Y2PdAl (Amm2)

Y2PdAl was derived from Y2PtAl (Amm2) by replacing Pt by Pd.

Structure relaxed by r2SCAN in the program VASP. Also run on that structure: the hybrid HSE06 (VASP). Relaxed separately: PBEsol (VASP) and the machine-learned potential PET-OMat-S.

Computing times, on virtual CPUs of a shared Intel Xeon server
Method | k-points | One run
r2SCAN (VASP) | 9×11×11 | not given
r2SCAN (GPAW) | 9×11×11 | 2.6 min on 8 CPUs
PBEsol (VASP) | 9×11×11 | not given
HLE17 (VASP) | 9×11×11 | not given
r2SCAN+rVV10 (VASP) | 9×11×11 | not given
HSE06 (VASP) | 8×10×10 | not given
PET-OMat-S | n/a | under 1 s on 1 CPU
PBEsol+DMFT (w2dynamics) | 10×8×10 | not given
One run is the wall time to compute the 4-atom cell from scratch, at fixed geometry with those k-points, plus any analysis of its bands, orbitals and charges, which differs between methods. HSE06 (VASP) takes its exact exchange from every second k-point along each axis. DMFT's k-points and times are for primitive cells, which can have fewer atoms, and one run covers its bands and all the iterations of its loop.

HSE06 tends to make a metal's bands too wide and its moments too large, so a GGA is often nearer to measurement. The density of states is a broadened average over interpolated bands, and can be 20% or more from the value at the Fermi level itself. The k-mesh alone can make changes of about 3% in the density of states, so its trend here is hardly resolved.

The crystal is orthorhombic, Amm2 (No. 38), with a = 4.445 Å, b = 3.832 Å, c = 11.152 Å. Its sites are Al 2b (1/2, 0, 0.5764); Y 2a (0, 0, 0.0034), 2b (1/2, 0, 0.2917); Pd 2a (0, 0, 0.7155).

Formation energy (eV/atom): r2SCAN gives −0.674, PBEsol gives −0.619, PET-OMat-S gives −0.639
Volume per atom (Å³): r2SCAN gives 23.74, PBEsol gives 22.79, PET-OMat-S gives 23.78
Bulk modulus (GPa): PET-OMat-S gives 65
Density of states within 0.4 eV of E_F (states/eV per atom): r2SCAN gives 0.86, HSE06 gives 0.69, PBEsol gives 0.94

It has no band gap in r2SCAN. It has none in HSE06 either. Dynamical mean-field theory (PBEsol+DMFT in w2dynamics; U = 5.1 eV and J = 0.7 eV on Pd d) describes the paramagnet at 600 K. Such results depend on U and J. The paramagnet is a Fermi liquid. It has a mass enhancement of 1.0 and no large unscreened d moment.

At 0 K, PET-OMat-S finds a vibration that is very soft or unstable.